LaYTi2S6 (Fm-3m)

This crystal was derived from LaYAl2O6 (Fm-3m; itself made from LaAlO3 by substitution) by replacing Al by Ti, then replacing O by S.

The geometry is from PBEsol (Quantum ESPRESSO, 40 Ry cutoff) under symmetry constraints. Values from the machine-learned potential SevenNet-0 and RPBE (VASP) follow a separate relaxation.

Computing times, on virtual CPUs of a shared server
Method | k-points | One run
PBEsol (Quantum ESPRESSO) | 6×6×6 | 2.6 min on 4 CPUs
RPBE (VASP) | 6×6×6 | not given
r2SCAN (VASP) | 6×6×6 | not given
SevenNet-0 | n/a | under 1 s on 1 CPU
One run is the wall time to compute the 10-atom cell from scratch, at fixed geometry with those k-points, plus any analysis of its bands, orbitals and charges, which differs between methods.

A machine-learned potential finds that this structure, once disturbed, distorts and gains at least 238 meV per atom. The density of states is a broadened average over interpolated bands, and can be 20% or more from the value at the Fermi level itself. The formation energy's elemental references include the S8 molecule.

Property | Method and value
Formation energy (eV/atom) | PBEsol gives −1.527, SevenNet-0 gives −1.448, RPBE gives −1.314
Volume per atom (Å³) | PBEsol gives 19.85, SevenNet-0 gives 19.48, RPBE gives 21.26
Bulk modulus (GPa) | SevenNet-0 gives 107
Density of states at E_F (states/eV per atom) | PBEsol gives 0.41, RPBE gives 0.49

It has no band gap in PBEsol.

At 0 K, SevenNet-0 finds it unstable, with imaginary vibration at the zone centre (down to 163i cm⁻¹).

data_LaYTi2S6
_symmetry_space_group_name_H-M 'Fm-3m'
_symmetry_Int_Tables_number 225
_cell_length_a 9.26
_cell_length_b 9.26
_cell_length_c 9.26
_cell_angle_alpha 90
_cell_angle_beta 90
_cell_angle_gamma 90
loop_
_atom_site_label
_atom_site_fract_x
_atom_site_fract_y
_atom_site_fract_z
S1 0 0.25 0.25
Ti1 0.25 0.25 0.25
Y1 0 0 0
La1 0 0 0.5